Monoclinic Au2AsPS8 from first principles

This crystal was built from AuPO4 (C2/c) by replacing 50% of the P by As in an ordered pattern, then replacing O by S.

r2SCAN: meta-GGA DFT (our DFT code), gave the structure
HSE06: hybrid DFT (VASP), at the r2SCAN geometry
PBEsol: plane-wave DFT (our DFT code), relaxed for itself

Computing times, on virtual CPUs of a shared AMD EPYC server
Method | k-points | One run
r2SCAN (our DFT code) | 4×4×3 | 97 s on 1 CPU
PBEsol (our DFT code) | 4×4×3 | 54 s on 1 CPU
r2SCAN+D3(BJ) (our DFT code) | 4×4×3 | 46 s on 1 CPU
HSE06 (VASP) | 2×2×2 | not given
One run is the wall time to compute the 12-atom cell from scratch, at fixed geometry with those k-points, plus any analysis of its bands, orbitals and charges, which differs between methods.

The formation energy's elemental references include orthorhombic P and the S8 molecule.

The crystal is monoclinic, C2 (No. 5), with a = 8.974 Å, b = 7.344 Å, c = 8.831 Å, β = 99.4°. Its sites are S 4c (0.002, 0.250, 0.204), 4c (0.499, 0.264, 0.304), 4c (0.207, 0.046, 0.532), 4c (0.223, 0.945, 0.041); As 2a (0, 0.078, 0); P 2b (0, 0.916, 1/2); Au 4c (0.248, 0.248, 0.744). As has 4 S at 2.20 Å; P has 4 S at 2.06 Å; Au has 4 S at 2.36 to 2.38 Å.

Property | r2SCAN | HSE06 | PBEsol
Band gap (eV) | 0.89 | 1.58 | 0.77
Formation energy (eV/atom) | −0.086 | n/a | −0.043
Volume per atom (Å³) | 23.92 | n/a | 22.90
Bulk modulus (GPa) | n/a | n/a | 20
Harmonic-mean electron mass (m_e) | 1.089 | n/a | 0.794
Harmonic-mean hole mass (m_e) | 1.68 | n/a | n/a

In r2SCAN the gap is indirect; the valence edge is mainly S p; the conduction edge is mainly S p and Au d. VdW-DF2 in the program VASP disagrees on the volume per atom, giving 25.89 Å³.

At 0 K, r2SCAN finds no imaginary vibration at the zone centre.